Relaxed structures: MgCd2S3

In MgCd2S3, one Cd atom in 12 (site 4 of 4) was replaced by Zn or Ga. All runs used one cell of 36 atoms, in which the atoms and the lattice relaxed.

MgCd2S3 (Cm), relaxed in r2SCAN:
{"group": "Cm", "cell": {"a": 15.13, "b": 4.117, "c": 9.764, "beta": 105.04}, "sites": [["Cd", "2a", 0.0548, 0.5, 0.1115], ["Cd", "2a", 0.1122, 0.5, 0.7183], ["Cd", "2a", 0.2798, 0, 0.0549], ["Cd", "2a", 0.4431, 0.5, 0.3911], ["Mg", "2a", 0.2223, 0, 0.4472], ["Mg", "2a", 0.3874, 0.5, 0.7771], ["S", "2a", 0.0117, 0, 0.6571], ["S", "2a", 0.0733, 0, 0.2701], ["S", "2a", 0.1816, 0.5, 0.9841], ["S", "2a", 0.2405, 0.5, 0.5923], ["S", "2a", 0.3438, 0, 0.3218], ["S", "2a", 0.4033, 0, 0.9206]]}

MgCd2S3 (Cm), relaxed in PBEsol:
{"group": "Cm", "cell": {"a": 15.02, "b": 4.093, "c": 9.692, "beta": 105.0}, "sites": [["Cd", "2a", 0.0551, 0.5, 0.1115], ["Cd", "2a", 0.1122, 0.5, 0.7187], ["Cd", "2a", 0.2797, 0, 0.0551], ["Cd", "2a", 0.443, 0.5, 0.3906], ["Mg", "2a", 0.2217, 0, 0.4468], ["Mg", "2a", 0.3877, 0.5, 0.7777], ["S", "2a", 0.0124, 0, 0.6562], ["S", "2a", 0.0723, 0, 0.2684], ["S", "2a", 0.1818, 0.5, 0.9843], ["S", "2a", 0.24, 0.5, 0.5929], ["S", "2a", 0.3443, 0, 0.3214], ["S", "2a", 0.4037, 0, 0.9224]]}

MgCd2S3 (Cm), relaxed in r2SCAN+D3(BJ):
{"group": "Cm", "cell": {"a": 15.055, "b": 4.096, "c": 9.713, "beta": 105.06}, "sites": [["Cd", "2a", 0.0548, 0.5, 0.1115], ["Cd", "2a", 0.1123, 0.5, 0.718], ["Cd", "2a", 0.28, 0, 0.0549], ["Cd", "2a", 0.4431, 0.5, 0.3912], ["Mg", "2a", 0.2223, 0, 0.4473], ["Mg", "2a", 0.3874, 0.5, 0.7771], ["S", "2a", 0.0116, 0, 0.6573], ["S", "2a", 0.0733, 0, 0.2702], ["S", "2a", 0.1816, 0.5, 0.9841], ["S", "2a", 0.2406, 0.5, 0.5921], ["S", "2a", 0.3436, 0, 0.3218], ["S", "2a", 0.4033, 0, 0.9204]]}

MgCd2S3 (Cm), relaxed in HSE06:
{"group": "Cm", "cell": {"a": 15.139, "b": 4.123, "c": 9.771, "beta": 105.0}, "sites": [["Cd", "2a", 0.055, 0.5, 0.1116], ["Cd", "2a", 0.1121, 0.5, 0.7186], ["Cd", "2a", 0.2798, 0, 0.0548], ["Cd", "2a", 0.443, 0.5, 0.3913], ["Mg", "2a", 0.2223, 0, 0.4471], ["Mg", "2a", 0.3874, 0.5, 0.7769], ["S", "2a", 0.0118, 0, 0.6569], ["S", "2a", 0.0732, 0, 0.27], ["S", "2a", 0.1818, 0.5, 0.9841], ["S", "2a", 0.2404, 0.5, 0.5923], ["S", "2a", 0.3438, 0, 0.3216], ["S", "2a", 0.4035, 0, 0.9207]]}

Zn substituting for Cd (site 4 of 4) in MgCd2S3 (Cm), 1 in 12, relaxed in r2SCAN:
36
Lattice="-2.5385 0 9.3787 7.5362 -6.1462 0.0022 7.5362 6.1462 0.0022" pbc="T T T"
Cd 11.569 -2.023 0.526
Cd 4.137 0 0.517
Cd 11.569 2.023 0.526
Cd 8.076 -4.068 1.045
Zn 8.089 0 1.046
Cd 8.076 4.068 1.045
S 7.978 -1.919 2.434
S 7.978 1.919 2.434
S 0.419 0 2.52
S 4.376 -4.084 3.027
S 4.353 0 3.028
S 4.376 4.084 3.027
Cd 5.729 -2.026 3.632
Cd 5.729 2.026 3.632
Cd 13.224 0 3.667
Mg 9.741 -2.031 4.176
Mg 2.207 0 4.199
Mg 9.741 2.031 4.176
S 2.127 -2.056 5.557
S 9.631 0 5.577
S 2.127 2.056 5.557
S 6.042 -2.051 6.147
S 6.042 2.051 6.147
S -1.494 0 6.165
Cd 7.407 -4.095 6.74
Cd 7.407 4.095 6.74
Cd 7.381 0 6.787
Mg 3.879 -2.039 7.315
Mg 11.403 0 7.29
Mg 3.879 2.039 7.315
S 3.71 -4.104 8.647
S 3.71 4.104 8.647
S 3.87 0 8.742
S 0.249 -2.033 9.235
S 0.249 2.033 9.235
S 7.628 0 9.314

Zn substituting for Cd (site 4 of 4) in MgCd2S3 (Cm), 1 in 12, relaxed in PBEsol:
36
Lattice="-2.5128 0 9.3156 7.4802 -6.1088 0.0077 7.4802 6.1088 0.0077" pbc="T T T"
Cd 11.482 -2.011 0.533
Cd 4.103 0 0.516
Cd 11.482 2.011 0.533
Cd 8.021 -4.044 1.044
Zn 8.03 0 1.045
Cd 8.021 4.044 1.044
S 7.911 -1.91 2.411
S 7.911 1.91 2.411
S 0.408 0 2.488
S 4.354 -4.058 3.007
S 4.331 0 3.005
S 4.354 4.058 3.007
Cd 5.689 -2.014 3.609
Cd 13.128 0 3.649
Cd 5.689 2.014 3.609
Mg 9.663 -2.018 4.154
Mg 2.185 0 4.17
Mg 9.663 2.018 4.154
S 2.109 -2.044 5.528
S 2.109 2.044 5.528
S 9.555 0 5.555
S 6.013 -2.039 6.102
S -1.464 0 6.114
S 6.013 2.039 6.102
Cd 7.356 -4.069 6.705
Cd 7.356 4.069 6.705
Cd 7.328 0 6.752
Mg 3.856 -2.027 7.276
Mg 11.327 0 7.256
Mg 3.856 2.027 7.276
S 3.691 -4.079 8.61
S 3.691 4.079 8.61
S 3.846 0 8.701
S 0.256 -2.022 9.175
S 0.256 2.022 9.175
S 7.583 0 9.257

Zn substituting for Cd (site 4 of 4) in MgCd2S3 (Cm), 1 in 12, relaxed in r2SCAN+D3(BJ):
36
Lattice="-2.5279 0 9.3295 7.4986 -6.1139 0.0005 7.4986 6.1139 0.0005" pbc="T T T"
Cd 11.514 -2.012 0.52
Cd 4.12 0 0.513
Cd 11.514 2.012 0.52
Cd 8.036 -4.047 1.038
Zn 8.049 0 1.039
Cd 8.036 4.047 1.038
S 7.938 -1.909 2.419
S 7.938 1.909 2.419
S 0.415 0 2.508
S 4.351 -4.061 3.011
S 4.327 0 3.012
S 4.351 4.061 3.011
Cd 5.702 -2.015 3.611
Cd 13.155 0 3.645
Cd 5.702 2.015 3.611
Mg 9.69 -2.021 4.153
Mg 2.194 0 4.177
Mg 9.69 2.021 4.153
S 2.116 -2.045 5.526
S 9.583 0 5.544
S 2.116 2.045 5.526
S 6.008 -2.04 6.115
S -1.49 0 6.135
S 6.008 2.04 6.115
Cd 7.37 -4.073 6.701
Cd 7.345 0 6.748
Cd 7.37 4.073 6.701
Mg 11.343 0 7.249
Mg 3.857 -2.028 7.276
Mg 3.857 2.028 7.276
S 3.69 -4.082 8.598
S 3.69 4.082 8.598
S 3.851 0 8.693
S 0.246 -2.022 9.186
S 0.246 2.022 9.186
S 7.587 0 9.263

Zn substituting for Cd (site 4 of 4) in MgCd2S3 (Cm), 1 in 12, relaxed in HSE06:
36
Lattice="-2.5347 0 9.3912 7.5409 -6.1558 0.0066 7.5409 6.1558 0.0066" pbc="T T T"
Cd 11.58 -2.029 0.533
Cd 4.134 0 0.519
Cd 11.58 2.029 0.533
Cd 8.085 -4.077 1.052
Zn 8.096 0 1.055
Cd 8.085 4.077 1.052
S 7.98 -1.933 2.45
S 7.98 1.933 2.45
S 0.42 0 2.524
S 4.381 -4.092 3.032
S 4.359 0 3.032
S 4.381 4.092 3.032
Cd 5.726 -2.031 3.647
Cd 5.726 2.031 3.647
Cd 13.232 0 3.683
Mg 9.75 -2.034 4.189
Mg 2.211 0 4.205
Mg 9.75 2.034 4.189
S 2.13 -2.059 5.567
S 9.64 0 5.591
S 2.13 2.059 5.567
S 6.052 -2.055 6.16
S -1.488 0 6.171
S 6.052 2.055 6.16
Cd 7.414 -4.102 6.757
Cd 7.386 0 6.8
Cd 7.414 4.102 6.757
Mg 3.886 -2.044 7.325
Mg 11.415 0 7.305
Mg 3.886 2.044 7.325
S 3.723 -4.111 8.662
S 3.869 0 8.75
S 3.723 4.111 8.662
S 0.257 -2.038 9.247
S 0.257 2.038 9.247
S 7.652 0 9.326

Ga substituting for Cd (site 4 of 4) in MgCd2S3 (Cm), 1 in 12, relaxed in r2SCAN:
36
Lattice="-2.555 0 9.4162 7.5625 -6.1727 -0.004 7.5625 6.1727 -0.004" pbc="T T T"
Cd 11.645 -2.046 0.508
Cd 4.109 0 0.521
Cd 11.645 2.046 0.508
Cd 8.117 -4.117 1.041
Cd 8.117 4.117 1.041
Ga 8.119 0 1.059
S 7.979 -1.981 2.469
S 0.415 0 2.543
S 7.979 1.981 2.469
S 4.373 -4.112 3.025
S 4.372 0 3.035
S 4.373 4.112 3.025
Cd 5.709 -2.055 3.672
Cd 13.264 0 3.673
Cd 5.709 2.055 3.672
Mg 9.778 -2.054 4.196
Mg 2.219 0 4.213
Mg 9.778 2.054 4.196
S 2.13 -2.061 5.576
S 9.675 0 5.57
S 2.13 2.061 5.576
S 6.062 -2.056 6.183
S -1.505 0 6.189
S 6.062 2.056 6.183
Cd 7.428 -4.117 6.755
Cd 7.422 0 6.776
Cd 7.428 4.117 6.755
Mg 3.883 -2.058 7.323
Mg 11.438 0 7.303
Mg 3.883 2.058 7.323
S 3.738 -4.121 8.666
S 3.826 0 8.745
S 3.738 4.121 8.666
S 0.244 -2.055 9.264
S 7.685 0 9.322
S 0.244 2.055 9.264

Ga substituting for Cd (site 4 of 4) in MgCd2S3 (Cm), 1 in 12, relaxed in PBEsol:
36
Lattice="-2.5317 0 9.3525 7.5066 -6.1364 -0.0004 7.5066 6.1364 -0.0004" pbc="T T T"
Cd 11.557 -2.036 0.513
Cd 4.076 0 0.522
Cd 11.557 2.036 0.513
Cd 8.063 -4.094 1.036
Cd 8.063 4.094 1.036
Ga 8.064 0 1.056
S 7.91 -1.969 2.44
S 7.91 1.969 2.44
S 0.402 0 2.51
S 4.352 -4.088 3.003
S 4.349 0 3.013
S 4.352 4.088 3.003
Cd 5.665 -2.042 3.648
Cd 5.665 2.042 3.648
Cd 13.166 0 3.652
Mg 9.699 -2.043 4.169
Mg 2.194 0 4.182
Mg 9.699 2.043 4.169
S 2.109 -2.048 5.546
S 9.597 0 5.543
S 2.109 2.048 5.546
S 6.032 -2.045 6.137
S -1.479 0 6.139
S 6.032 2.045 6.137
Cd 7.375 -4.094 6.717
Cd 7.367 0 6.736
Cd 7.375 4.094 6.717
Mg 3.86 -2.047 7.283
Mg 11.358 0 7.266
Mg 3.86 2.047 7.283
S 3.715 -4.097 8.628
S 3.715 4.097 8.628
S 3.807 0 8.708
S 0.251 -2.042 9.202
S 0.251 2.042 9.202
S 7.642 0 9.262

Ga substituting for Cd (site 4 of 4) in MgCd2S3 (Cm), 1 in 12, relaxed in r2SCAN+D3(BJ):
36
Lattice="-2.5428 0 9.3661 7.523 -6.1409 -0.0048 7.523 6.1409 -0.0048" pbc="T T T"
Cd 11.585 -2.034 0.502
Cd 4.09 0 0.517
Cd 11.585 2.034 0.502
Cd 8.075 -4.097 1.035
Cd 8.075 4.097 1.035
Ga 8.073 0 1.055
S 7.937 -1.972 2.456
S 0.412 0 2.532
S 7.937 1.972 2.456
S 4.348 -4.091 3.009
S 4.348 0 3.019
S 4.348 4.091 3.009
Cd 5.679 -2.045 3.652
Cd 13.193 0 3.652
Cd 5.679 2.045 3.652
Mg 9.725 -2.045 4.173
Mg 2.207 0 4.191
Mg 9.725 2.045 4.173
S 2.12 -2.05 5.545
S 9.624 0 5.537
S 2.12 2.05 5.545
S 6.029 -2.045 6.152
S -1.499 0 6.158
S 6.029 2.045 6.152
Cd 7.391 -4.096 6.714
Cd 7.386 0 6.74
Cd 7.391 4.096 6.714
Mg 3.861 -2.047 7.284
Mg 11.376 0 7.262
Mg 3.861 2.047 7.284
S 3.719 -4.1 8.618
S 3.719 4.1 8.618
S 3.805 0 8.694
S 0.242 -2.044 9.213
S 0.242 2.044 9.213
S 7.641 0 9.274
